Relaxed structures: SbInSe2Te

One point defect at a time was put into SbInSe2Te: Se-on-Sb antisite; Te vacancy. The perfect cell has 35 atoms. Its lattice was held, and the atoms relaxed.

SbInSe2Te (R3m), relaxed in PBE+D3(BJ) (VASP):
{"group": "R3m", "cell": {"a": 4.126, "c": 27.913}, "sites": [["In", "3a", 0, 0, 0.4021], ["Sb", "3a", 0, 0, 0.6076], ["Se", "3a", 0, 0, 0.0067], ["Se", "3a", 0, 0, 0.2208], ["Te", "3a", 0, 0, 0.7919]]}

A neutral Se-on-Sb antisite in SbInSe2Te (R3m), 35-atom cell, spin-polarized, relaxed in PBE+D3(BJ) (VASP):
35
Lattice="-2.0629 -10.7194 0 10.3147 3.5731 0 4.1259 4.7642 9.3044" pbc="T T T"
Se 1.972 -3.507 0.145
Se 8.211 0.105 0.07
Se 0.06 -7.175 0.201
Se 6.221 -3.567 0.194
Se 4.132 0.025 0.178
Se 10.35 3.612 0.16
Se 4.12 -6.928 0.312
In -0.013 -4.771 1.802
In 6.167 -1.165 1.822
In 2.028 -8.334 1.926
In 8.267 -4.774 1.928
In 2.098 -1.158 1.896
In 8.248 2.343 1.901
In 4.124 -4.907 2.152
Te 8.23 -2.335 3.406
Te 10.339 1.133 3.443
Te 4.157 -2.407 3.485
Te 6.177 1.181 3.473
Te 1.92 -5.994 3.619
Te 6.29 -6.014 3.583
Te 2.056 1.17 3.552
Se 10.347 3.258 6.048
Se 2.07 -3.628 6.176
Se 6.339 -3.53 6.187
Se 10.115 -3.523 6.172
Se 4.14 -0.026 6.166
Se 8.234 0.013 6.159
Se 6.257 3.571 6.153
Se 10.326 6.209 7.425
Sb 12.3 2.323 7.637
Sb 8.333 2.399 7.609
Sb 4.133 -4.839 7.68
Sb 6.198 -1.144 7.694
Sb 10.277 -1.137 7.689
Sb 4.136 2.303 7.69

A neutral Te vacancy in SbInSe2Te (R3m), 35-atom cell, relaxed in PBE+D3(BJ) (VASP):
{"group": "R3", "cell": {"a": 10.916, "c": 27.913}, "sites": [["In", "3a", 0, 0, 0.1207], ["In", "9b", 0.0535, 0.8144, 0.7853], ["In", "9b", 0.1271, 0.4089, 0.109], ["Sb", "3a", 0, 0, 0.324], ["Sb", "9b", 0.0535, 0.8114, 0.9861], ["Sb", "9b", 0.1446, 0.4327, 0.3226], ["Se", "3a", 0, 0, 0.7217], ["Se", "3a", 0, 0, 0.9336], ["Se", "9b", 0.0431, 0.813, 0.3897], ["Se", "9b", 0.0453, 0.8164, 0.6018], ["Se", "9b", 0.1414, 0.4292, 0.935], ["Se", "9b", 0.151, 0.4331, 0.7195], ["Te", "9b", 0.0545, 0.8076, 0.1753], ["Te", "9b", 0.1414, 0.4174, 0.5085]]}
